Relaxed structures: UCuBi2

Films of UCuBi2 with (100) faces were cut to different thicknesses. Each has the bulk's composition, and bare surfaces. Indices refer to the conventional cell of the ordered crystal (P4/nmm). The in-plane lattice was held at the bulk's, and all atoms relaxed.

UCuBi2 (P4/nmm), spin-polarized, not the ground state, relaxed in LDA:
{"group": "P4/nmm", "origin": 2, "cell": {"a": 4.472, "c": 9.081}, "sites": [["Bi", "2a", 0.25, 0.75, 0], ["Bi", "2c", 0.25, 0.25, 0.327], ["Cu", "2b", 0.25, 0.75, 0.5], ["U", "2c", 0.25, 0.25, 0.7271]]}

The (100) surface of UCuBi2 (P4/nmm), 4.5 Å film, spin-polarized, not the ground state, relaxed in PBEsol:
8
Lattice="9.22 0 0 0 4.5007 0 0 0 15.2503" pbc="T T F"
Bi 4.602 2.25 5.777
Bi 0.662 0 6.686
Cu 3.492 0 6.836
U 6.597 0 6.921
U 2.623 2.25 8.329
Cu 5.728 2.25 8.414
Bi 8.558 2.25 8.564
Bi 4.618 0 9.474

The (100) surface of UCuBi2 (P4/nmm), 4.5 Å film, spin-polarized, not the ground state, relaxed in LDA (doubtful):
8
Lattice="9.0816 0 0 0 4.4717 0 0 0 15.2503" pbc="T T F"
Bi 4.873 2.236 5.959
Bi 0.821 0 6.396
Cu 3.545 0 6.642
U 6.772 0 7.253
U 2.309 2.236 7.997
Cu 5.537 2.236 8.609
Bi 8.261 2.236 8.855
Bi 4.208 0 9.291

The (100) surface of UCuBi2 (P4/nmm), 6.8 Å film, spin-polarized, not the ground state, relaxed in PBEsol:
12
Lattice="9.22 0 0 0 4.5007 0 0 0 17.5006" pbc="T T F"
Bi 5.989 2.25 6.349
Bi 0.129 0 6.417
Cu 4.583 0 6.709
U 2.585 2.25 6.688
Bi 2.861 0 8.75
U 6.808 0 8.75
Bi 0.019 2.25 8.75
Cu 4.72 2.25 8.75
Cu 4.583 0 10.791
U 2.585 2.25 10.813
Bi 0.129 0 11.084
Bi 5.989 2.25 11.152

The (100) surface of UCuBi2 (P4/nmm), 6.8 Å film, spin-polarized, not the ground state, relaxed in LDA:
12
Lattice="9.0816 0 0 0 4.4717 0 0 0 17.5006" pbc="T T F"
Bi 0.122 0 6.445
Bi 5.911 2.236 6.39
Cu 4.497 0 6.679
U 2.555 2.236 6.709
Bi 2.844 0 8.75
U 6.692 0 8.75
Bi 0.012 2.236 8.75
Cu 4.644 2.236 8.75
Cu 4.497 0 10.822
U 2.555 2.236 10.792
Bi 0.122 0 11.055
Bi 5.911 2.236 11.111

The (100) surface of UCuBi2 (P4/nmm), 9.0 Å film, spin-polarized, not the ground state, relaxed in PBEsol:
16
Lattice="9.22 0 0 0 4.5007 0 0 0 19.7509" pbc="T T F"
Bi 0.108 0 6.347
Bi 5.878 2.25 6.326
Cu 4.477 0 6.742
U 2.519 2.25 6.772
U 6.771 0 8.6
Bi 9.209 2.25 8.682
Cu 4.609 2.25 8.777
Bi 2.899 0 8.927
Bi 6.321 2.25 10.824
Cu 4.611 0 10.974
Bi 0.011 0 11.069
U 2.449 2.25 11.151
U 6.701 0 12.978
Cu 4.743 2.25 13.008
Bi 3.343 0 13.425
Bi 9.112 2.25 13.404

The (100) surface of UCuBi2 (P4/nmm), 9.0 Å film, spin-polarized, not the ground state, relaxed in LDA:
16
Lattice="9.0816 0 0 0 4.4717 0 0 0 19.7509" pbc="T T F"
Bi 0.106 0 6.376
Bi 5.789 2.236 6.375
Cu 4.379 0 6.708
U 2.474 2.236 6.792
U 6.642 0 8.611
Bi 9.06 2.236 8.703
Cu 4.528 2.236 8.793
Bi 2.871 0 8.925
Bi 6.21 2.236 10.826
Bi 0.022 0 11.048
Cu 4.554 0 10.958
U 2.439 2.236 11.14
U 6.607 0 12.958
Cu 4.702 2.236 13.043
Bi 3.293 0 13.376
Bi 8.976 2.236 13.375
